Mg5Pt6Al (Immm)

The starting structure is a calculated one from the Alexandria database (agm006071787).

r2SCAN: meta-GGA DFT (our DFT code), gave the structure
PBEsol: plane-wave DFT (our DFT code), relaxed for itself
SevenNet-0: machine-learned potential, relaxed for itself

Computing times, on virtual CPUs of a shared AMD EPYC server
Method | k-points | One run
r2SCAN (our DFT code) | 8×8×8 | 2.4 min on 1 CPU
r2SCAN (VASP) | 8×8×8 | not given
PBEsol (our DFT code) | 8×8×8 | 1.9 min on 1 CPU
r2SCAN+SOC (our DFT code) | 8×8×8 | 2 min on 4 CPUs
OFR2 (VASP) | 8×8×8 | not given
HSE06 (our DFT code) | 8×8×8 | 1.9 min on 16 CPUs
SevenNet-0 | n/a | under 1 s on 1 CPU
One run is the wall time to compute the 12-atom cell from scratch, at fixed geometry with those k-points, plus any analysis of its bands, orbitals and charges, which differs between methods.

The density of states is a broadened average over interpolated bands, and can be 20% or more from the value at the Fermi level itself.

data_Mg5Pt6Al
_symmetry_space_group_name_H-M 'Immm'
_symmetry_Int_Tables_number 71
_cell_length_a 4.176
_cell_length_b 6.98
_cell_length_c 12.521
_cell_angle_alpha 90
_cell_angle_beta 90
_cell_angle_gamma 90
loop_
_atom_site_label
_atom_site_fract_x
_atom_site_fract_y
_atom_site_fract_z
Mg1 0 0 0
Mg2 0 0 0.3278
Mg3 0.5 0 0.1626
Al1 0 0.5 0
Pt1 0 0.2321 0.5
Pt2 0 0.2585 0.164

Property | r2SCAN | PBEsol | SevenNet-0
Formation energy (eV/atom) | −0.959 | −0.875 | −0.892
Volume per atom (Å³) | 15.21 | 15.10 | 15.68
Bulk modulus (GPa) | n/a | 148 | 129
Density of states within 0.4 eV of E_F (states/eV per atom) | 0.21 | 0.22 | n/a
Shear modulus (GPa) | n/a | 74 | 27
Debye temperature from elasticity (K) | n/a | 333 | 203
Highest phonon at Γ (cm⁻¹) | n/a | 349 | 311

It has no band gap in r2SCAN. It has none in HSE06 either. The force field EAM has no result, as it relaxes the parent to another structure.

At 0 K, PBEsol finds no imaginary vibration at the zone centre.